Relaxed structures: Al7PAs6

One point defect at a time was put into Al7PAs6: As vacancy (site 4 of 6); Al-on-As antisite (site 5 of 6); As vacancy (site 6 of 6). The perfect cell has 42 atoms. Its lattice was held, and the atoms relaxed.

A neutral As vacancy (site 4 of 6) in Al7PAs6 (R3m), 42-atom cell, spin-polarized, relaxed in r2SCAN (VASP):
41
Lattice="-5.9897 3.4582 0 5.9897 3.4582 0 -1.9966 -1.1527 -22.8202" pbc="T T T"
Al -3.99 2.31 -22.799
Al 0.005 2.306 -22.799
Al 3.994 2.306 -22.786
As -4.007 2.3 -20.323
As -0.011 2.296 -20.323
As 3.977 2.296 -20.306
Al -0.014 -0.008 -19.469
Al -2.009 3.442 -19.466
Al 1.976 3.455 -19.466
As -0.022 -0.013 -16.993
As -2.025 3.418 -16.989
As 1.947 3.453 -16.989
Al 1.985 1.146 -16.157
Al -2.03 1.101 -16.127
Al -0.062 4.608 -16.127
P 1.964 1.134 -13.775
P -2.047 1.08 -13.731
P -0.088 4.604 -13.731
Al -4.043 2.282 -13.07
Al -0.045 2.274 -13.07
Al 3.902 2.253 -12.823
As -3.972 2.337 -10.639
As 0.038 2.308 -10.639
Al 2.219 3.384 -10.011
Al -1.949 3.688 -10.011
Al -0.1 -0.058 -9.885
As -1.957 3.521 -7.511
As 2.071 3.461 -7.511
As 0.022 0.013 -7.427
Al -1.968 1.195 -6.636
Al 2.045 1.181 -6.621
Al 0.051 4.615 -6.636
As -1.978 1.179 -4.155
As 0.032 4.614 -4.155
As 2.017 1.164 -4.145
Al -3.974 2.318 -3.295
Al 0.02 2.316 -3.295
Al 4.019 2.32 -3.317
As -3.991 2.309 -0.819
As 0.005 2.305 -0.819
As 4.001 2.31 -0.835

A neutral As vacancy (site 4 of 6) in Al7PAs6 (R3m), 42-atom cell, spin-polarized, relaxed in PBEsol (VASP):
41
Lattice="-5.994 3.4606 0 5.994 3.4606 0 -1.998 -1.1535 -22.8333" pbc="T T T"
Al -3.994 2.312 -22.811
Al 0.006 2.306 -22.811
Al 3.994 2.306 -22.795
As -4.01 2.302 -20.331
As -0.011 2.297 -20.331
As 3.978 2.297 -20.309
Al -0.014 -0.008 -19.469
Al -2.011 3.442 -19.466
Al 1.975 3.459 -19.466
As -0.02 -0.012 -16.989
As -2.027 3.413 -16.985
As 1.943 3.459 -16.985
Al 1.991 1.149 -16.152
Al -2.033 1.094 -16.115
Al -0.069 4.613 -16.115
P 1.968 1.136 -13.769
P -2.053 1.07 -13.716
P -0.1 4.608 -13.716
Al -4.052 2.283 -13.074
Al -0.049 2.271 -13.074
Al 3.899 2.251 -12.789
As 0.051 2.305 -10.639
As -3.972 2.352 -10.639
Al 2.267 3.379 -10.048
Al -1.934 3.734 -10.048
Al -0.133 -0.077 -9.908
As -1.956 3.527 -7.545
As 2.076 3.464 -7.545
As 0.02 0.012 -7.445
Al -1.971 1.199 -6.655
Al 0.053 4.615 -6.655
Al 2.051 1.184 -6.643
As -1.981 1.183 -4.17
As 2.016 1.164 -4.162
As 0.034 4.614 -4.17
Al -3.979 2.32 -3.3
Al 0.02 2.316 -3.3
Al 4.022 2.322 -3.332
As -3.996 2.311 -0.821
As 0.004 2.305 -0.821
As 4.003 2.311 -0.844

A neutral Al-on-As antisite (site 5 of 6) in Al7PAs6 (R3m), 42-atom cell, spin-polarized, relaxed in r2SCAN (VASP):
42
Lattice="-5.9897 3.4582 0 5.9897 3.4582 0 -1.9966 -1.1527 -22.8202" pbc="T T T"
Al -3.953 2.328 -22.804
As 0.104 2.327 -20.416
As 4.064 2.385 -20.416
As -3.92 2.348 -20.337
Al -1.861 3.536 -19.64
Al 0.059 0.045 -19.538
Al 2.065 3.486 -19.538
As -0.087 0.019 -17.07
Al -2.055 3.424 -17.126
As 1.969 3.373 -17.07
Al 0.062 4.647 -16.228
Al -2.1 1.074 -16.114
Al 1.877 1.102 -16.114
P -2.055 1.102 -13.762
P 1.923 1.127 -13.762
P -0.05 4.582 -13.845
Al -4.053 2.271 -13.07
Al -0.063 2.287 -13.073
Al -2.044 5.718 -13.073
As -4.029 2.285 -10.622
As -0.04 2.294 -10.624
As -2.026 5.735 -10.624
Al -0.033 -0.015 -9.811
Al -2.032 3.438 -9.796
Al 1.967 3.437 -9.811
As -0.008 -0.001 -7.365
As -2.006 3.453 -7.352
As 1.991 3.452 -7.365
Al -0.002 4.61 -6.55
Al -2.002 1.147 -6.54
Al 1.989 1.151 -6.54
As -1.978 1.16 -4.093
As 2.013 1.165 -4.093
As 0.024 4.625 -4.106
Al -3.969 2.319 -3.277
Al 0.018 2.325 -3.283
Al -1.971 5.769 -3.283
As -3.948 2.331 -0.828
As 0.039 2.348 -0.837
As -1.94 5.776 -0.837
Al 0.047 0.045 -0.034
Al 2.059 3.476 -0.034

A neutral Al-on-As antisite (site 5 of 6) in Al7PAs6 (R3m), 42-atom cell, spin-polarized, relaxed in PBEsol (VASP) (doubtful):
42
Lattice="-5.994 3.4606 0 5.994 3.4606 0 -1.998 -1.1535 -22.8333" pbc="T T T"
As -4.024 2.291 -20.421
As 0.036 2.29 -20.427
As 3.999 2.347 -20.427
Al -1.991 3.465 -19.714
Al 0.003 0.002 -19.553
Al 2.001 3.462 -19.553
Al -2.003 3.458 -17.236
As -0.004 0 -17.061
As 1.996 3.457 -17.061
Al -2.002 1.136 -16.121
Al 1.98 1.159 -16.121
Al 0.016 4.624 -16.127
P -2.001 1.135 -13.765
P 1.98 1.16 -13.765
P 0.01 4.62 -13.771
Al -3.991 2.31 -13.063
Al -0.012 2.311 -13.062
Al -2.001 5.755 -13.062
As -3.995 2.308 -10.618
As -0.007 2.31 -10.617
As -1.999 5.76 -10.617
Al -0.002 0.001 -9.808
Al -2.001 3.459 -9.792
Al 1.998 3.459 -9.808
As 0 0.003 -7.364
As -2 3.459 -7.353
As 2.001 3.459 -7.364
Al 0.002 4.616 -6.557
Al -1.998 1.151 -6.542
Al 1.996 1.155 -6.542
As -1.997 1.153 -4.098
As 1.998 1.154 -4.098
As 0.002 4.615 -4.118
Al -4 2.305 -3.29
Al 0 2.315 -3.291
Al -1.991 5.764 -3.291
As -4.011 2.298 -0.847
As 0.002 2.331 -0.849
As -1.977 5.758 -0.849
Al 0.002 0.03 -0.036
Al -2.019 3.449 -0.032
Al 2.025 3.448 -0.036

A neutral As vacancy (site 6 of 6) in Al7PAs6 (R3m), 42-atom cell, spin-polarized, relaxed in r2SCAN (VASP):
41
Lattice="-5.9897 3.4582 0 5.9897 3.4582 0 -1.9966 -1.1527 -22.8202" pbc="T T T"
Al -4.05 2.279 -22.769
Al -0.051 2.269 -22.769
Al 3.887 2.244 -22.396
As -3.97 2.337 -20.337
As 0.038 2.31 -20.337
Al 2.212 3.388 -19.706
Al -1.95 3.679 -19.706
Al -0.078 -0.045 -19.568
As -1.955 3.523 -17.203
As 2.074 3.462 -17.203
As 0.025 0.014 -17.113
Al -1.966 1.197 -16.32
Al 2.049 1.183 -16.304
Al 0.053 4.615 -16.32
P -1.974 1.182 -13.925
P 2.021 1.167 -13.914
P 0.036 4.616 -13.925
Al -3.97 2.32 -13.156
Al 0.024 2.318 -13.156
Al 4.022 2.322 -13.178
As -3.989 2.311 -10.678
As 0.007 2.307 -10.678
As 4.003 2.311 -10.694
Al 0.002 0.001 -9.822
Al -1.992 3.464 -9.834
Al 2.004 3.46 -9.834
As 1.986 3.449 -7.357
As -2.01 3.453 -7.357
As -0.016 -0.009 -7.339
Al 1.983 1.145 -6.5
Al -2.018 1.15 -6.497
Al -0.013 4.593 -6.497
As -2.051 1.149 -4.018
As 1.975 1.14 -4.022
As -0.03 4.566 -4.018
Al -0.036 2.247 -3.154
Al -4.062 2.304 -3.154
Al 3.984 2.3 -3.188
As -0.058 2.202 -0.667
As -4.112 2.307 -0.667
As 3.974 2.294 -0.721

A neutral As vacancy (site 6 of 6) in Al7PAs6 (R3m), 42-atom cell, spin-polarized, relaxed in PBEsol (VASP):
41
Lattice="-5.994 3.4606 0 5.994 3.4606 0 -1.998 -1.1535 -22.8333" pbc="T T T"
Al -4.058 2.281 -22.779
Al -0.053 2.266 -22.779
Al 3.885 2.243 -22.333
As -3.973 2.35 -20.342
As 0.049 2.306 -20.342
Al 2.252 3.385 -19.743
Al -1.937 3.719 -19.743
Al -0.112 -0.065 -19.597
As -1.955 3.528 -17.237
As 2.078 3.464 -17.237
As 0.021 0.012 -17.135
Al -1.97 1.2 -16.339
Al 2.052 1.185 -16.328
Al 0.054 4.615 -16.339
P -1.977 1.185 -13.942
P 2.02 1.166 -13.934
P 0.037 4.616 -13.942
Al -3.975 2.322 -13.175
Al 0.023 2.318 -13.175
Al 4.025 2.324 -13.202
As -3.993 2.313 -10.692
As 0.006 2.306 -10.692
As 4.006 2.313 -10.712
Al 0.001 0.001 -9.826
Al -1.994 3.467 -9.845
Al 2.006 3.461 -9.845
As -2.011 3.457 -7.363
As 1.988 3.451 -7.363
As -0.017 -0.01 -7.338
Al 1.986 1.146 -6.496
Al -2.021 1.154 -6.494
Al -0.012 4.594 -6.494
As 1.98 1.143 -4.013
As -2.058 1.155 -4.009
As -0.029 4.561 -4.009
Al 3.994 2.306 -3.179
Al -0.037 2.24 -3.136
Al -4.072 2.309 -3.136
As 3.99 2.304 -0.707
As -0.062 2.185 -0.644
As 1.861 5.775 -0.644
